Monoclinic WMo2SnTe8 from first principles

The starting structure is that of WTe2 (Pmn2_1), with 1/2 of the W replaced by Mo and 1/4 of the W replaced by Sn in one ordered arrangement.

How was it computed?
VASP relaxed the cell in PBE+D3(BJ), with PBE PAW potentials (Mo_sv, Sn_d, Te, W_sv), a 450 eV cutoff, Gaussian smearing of 0.1 eV.

Computing times, on virtual CPUs of a shared server
Method | k-points | One run
PBE+D3(BJ) (VASP) | 5×10×3 | 3.5 min on 4 CPUs
One run is the wall time to compute the 12-atom cell from scratch, at fixed geometry with those k-points, plus any analysis of its bands, orbitals and charges, which differs between methods.

The density of states is a broadened average over interpolated bands, and can be 20% or more from the value at the Fermi level itself.

Where are the atoms?
The crystal is monoclinic, Pm (No. 6), with a = 6.330 Å, b = 3.515 Å, c = 13.727 Å, β = 91.0°. Its sites are Mo 1a (0.015, 0, 0.9842), 1b (0.375, 1/2, 0.9997); Sn 1b (0.996, 1/2, 0.4827); Te 1b (0.770, 1/2, 0.0938), 1a (0.277, 0, 0.6180), 1b (0.685, 1/2, 0.6580), 1a (0.279, 0, 0.1423), 1a (0.830, 0, 0.3147), 1b (0.111, 1/2, 0.8423), 1a (0.618, 0, 0.8891), 1b (0.408, 1/2, 0.3842); W 1a (0.636, 0, 0.5007).

What does the calculation predict?
Method | Formation energy (eV/atom) | Volume per atom (Å³) | Density of states within 0.4 eV of E_F (states/eV per atom)
PBE+D3(BJ) | −0.069 | 25.45 | 0.49

It has no band gap in PBE+D3(BJ), and the states at the Fermi level are mainly Te p, W d and Mo d.